Tetragonal Li4SnH4 from first principles

This crystal was built from Li4RhH4 (I4/m) by replacing Rh by V, then replacing V by Sn.

Method
Structure relaxed by PBEsol in the program VASP. Relaxed separately: the machine-learned potential SevenNet-l3i5.

Computing times, on virtual CPUs of a shared server
Method | k-points | Work | Runs | Total CPU time
PBEsol (VASP) | 9×9×9 | 5 cells of 9 atoms, relaxed | 45 | 2.3 h
This crystal was computed as one of a series. A total includes any relaxation, mostly from another method's geometry, and further runs for band edges, spin states, other properties or references, whose cells and meshes can differ.

A machine-learned potential finds that this structure, once disturbed, distorts and gains at least 25 meV per atom. The density of states is a broadened average over interpolated bands, and can be 20% or more from the value at the Fermi level itself.

Properties
Method | Formation energy (eV/atom) | Volume per atom (Å³) | Bulk modulus (GPa) | Density of states at E_F (states/eV per atom)
PBEsol | −0.209 | 10.32 | n/a | 0.16
SevenNet-l3i5 | −0.231 | 10.96 | 41 | n/a

It has no band gap in PBEsol.

Stability
At 0 K, SevenNet-l3i5 finds it unstable, with imaginary vibration in a supercell of 72 atoms (down to 84i cm⁻¹).

Structure
The crystal is tetragonal (I4/m). Its primitive cell in JSON:
{"lattice_angstrom": [[-3.5058, 3.5058, 1.8891], [3.5058, -3.5058, 1.8891], [3.5058, 3.5058, -1.8891]], "species": ["H", "H", "H", "H", "Li", "Li", "Li", "Li", "Sn"], "fractional": [[0.3318, 0.1274, 0.4592], [0.6682, 0.8726, 0.5408], [0.1274, 0.6682, 0.7956], [0.8726, 0.3318, 0.2044], [0.1871, 0.3897, 0.5768], [0.8129, 0.6103, 0.4232], [0.3897, 0.8129, 0.2027], [0.6103, 0.1871, 0.7973], [0.0, 0.0, 0.0]]}